Monoclinic Ga2Te5 from first principles

This crystal was built from In2Te5 (C2/c) by replacing In by Ga.

The geometry is from rVV10 (our DFT code, 420 eV cutoff) under symmetry constraints. Single-point runs followed with HLE16 (VASP). Values from r2SCAN+rVV10 (VASP) follow a separate relaxation.

Computing times, on virtual CPUs of a shared AMD EPYC server
Method | k-points | One run
rVV10 (our DFT code) | 5×5×5 | 2.3 min on 16 CPUs
HLE16 (VASP) | 5×5×5 | not given
r2SCAN+rVV10 (VASP) | 5×5×5 | not given
One run is the wall time to compute the 42-atom cell from scratch, at fixed geometry with those k-points, plus any analysis of its bands, orbitals and charges, which differs between methods.

Spin-orbit coupling is left out of the properties listed below, though the crystal holds Te. HLE16 is the GGA HCTH with its exchange raised by a quarter and its correlation halved, for band gaps. The geometry comes from the rVV10 functional, which tends to make lattice constants too large, by up to about 3%.

data_Ga2Te5
_symmetry_space_group_name_H-M 'C2/c'
_symmetry_Int_Tables_number 15
_cell_length_a 16.24
_cell_length_b 4.277
_cell_length_c 40.704
_cell_angle_alpha 90
_cell_angle_beta 100.22
_cell_angle_gamma 90
loop_
_atom_site_label
_atom_site_fract_x
_atom_site_fract_y
_atom_site_fract_z
Ga1 0.0059 0.0008 0.9441
Ga2 0.1253 0.4991 0.1103
Ga3 0.2075 0.4973 0.2778
Te1 0.0324 0.0009 0.6247
Te2 0.0865 0.4992 0.0415
Te3 0.2877 0.4993 0.1328
Te4 0.3098 0.001 0.5808
Te5 0.3342 0.4994 0.0293
Te6 0.1857 0.4974 0.2093
Te7 0.068 0.4979 0.3024
Te8 0 0.0031 0.75

Property | Method and value
Band gap (eV) | rVV10 gives 0.47, r2SCAN+rVV10 gives 0.68, HLE16 gives 0.91
Formation energy (eV/atom) | rVV10 gives −0.206, r2SCAN+rVV10 gives −0.276
Volume per atom (Å³) | rVV10 gives 33.12, r2SCAN+rVV10 gives 32.23
Harmonic-mean electron mass (m_e) | rVV10 gives 0.313, r2SCAN+rVV10 gives 0.312

In rVV10 the valence edge is mainly Te p; the conduction edge is mainly Te p and Ga s.

A sample of this composition has been made, with a cell that fits I4/m (quoted by Materials Cloud (n.d.)).